Crystal record: TiMo2ReSe8 (P-6m2)

TiMo2ReSe8 was derived from TiMo2ReTe8 (P-6m2; itself made from MoTe2 by substitution) by replacing Te by Se.

We optimised the atoms and lattice with plane-wave rev-vdW-DF2 in VASP, keeping the symmetry. We then ran r2SCAN (GPAW) on the result. For comparison we relaxed it with LDA (Quantum ESPRESSO).

Computing times, on virtual CPUs of a shared server
Method | k-points | One run
rev-vdW-DF2 (VASP) | 11×11×1 | not given
LDA (Quantum ESPRESSO) | 11×11×1 | 2.8 min on 8 CPUs
r2SCAN (GPAW) | 11×11×1 | not given
One run is the wall time to compute the 12-atom cell from scratch, at fixed geometry with those k-points, plus any analysis of its bands, orbitals and charges, which differs between methods.

A machine-learned potential finds that this structure, once disturbed, distorts and gains at least 23 meV per atom. The density of states is a broadened average over interpolated bands, and can be 20% or more from the value at the Fermi level itself. The orbitals' densities at the program's own Fermi level add up to more than the rev-vdW-DF2 density of states. Two such values in three are over 10% too low, and some by half.

Method | Formation energy (eV/atom) | Volume per atom (Å³) | Density of states within 0.4 eV of E_F (states/eV per atom)
rev-vdW-DF2 | −0.612 | 20.78 | 0.34
r2SCAN | n/a | n/a | 0.29
LDA | n/a | 19.46 | 0.36

It has no band gap in rev-vdW-DF2, and the states at the Fermi level are mainly Re d.

{"space_group": "P-6m2 (No. 187)", "abc_angstrom": [3.359, 3.359, 25.51], "angles": [90, 90, 120], "sites": [["Ti", "1f", 0.6667, 0.3333, 0.5], ["Mo", "2h", 0.3333, 0.6667, 0.2483], ["Se", "2h", 0.3333, 0.6667, 0.0632], ["Se", "2i", 0.6667, 0.3333, 0.3135], ["Se", "2i", 0.6667, 0.3333, 0.1835], ["Se", "2h", 0.3333, 0.6667, 0.4354], ["Re", "1e", 0.6667, 0.3333, 0]]}